Relaxed structures: CdSe

The crystal structure of CdSe was changed from wurtzite to zinc blende or rocksalt. The composition was held, and the atoms and the lattice relaxed within each structure's symmetry.

CdSe (P63mc), relaxed in SCAN (VASP):
{"group": "P6_3mc", "cell": {"a": 4.332, "c": 7.071}, "sites": [["Cd", "2b", "1/3", "2/3", 0.0005], ["Se", "2b", "1/3", "2/3", 0.3754]]}

CdSe (P63mc), relaxed in vdW-DF-C09 (SIESTA):
{"group": "P6_3mc", "cell": {"a": 4.319, "c": 7.062}, "sites": [["Cd", "2b", "1/3", "2/3", 0.0003], ["Se", "2b", "1/3", "2/3", 0.3755]]}

CdSe (F-43m), relaxed in vdW-DF-C09 (SIESTA):
{"group": "F-43m", "cell": {"a": 6.112}, "sites": [["Cd", "4a", 0, 0, 0], ["Se", "4d", 0.25, 0.25, 0.75]]}

CdSe (Fm-3m), relaxed in PBEsol (Quantum ESPRESSO):
{"group": "Fm-3m", "cell": {"a": 5.635}, "sites": [["Cd", "4a", 0, 0, 0], ["Se", "4b", 0, 0, 0.5]]}

CdSe (Fm-3m), relaxed in vdW-DF-C09 (SIESTA):
{"group": "Fm-3m", "cell": {"a": 5.653}, "sites": [["Cd", "4a", 0, 0, 0], ["Se", "4b", 0, 0, 0.5]]}
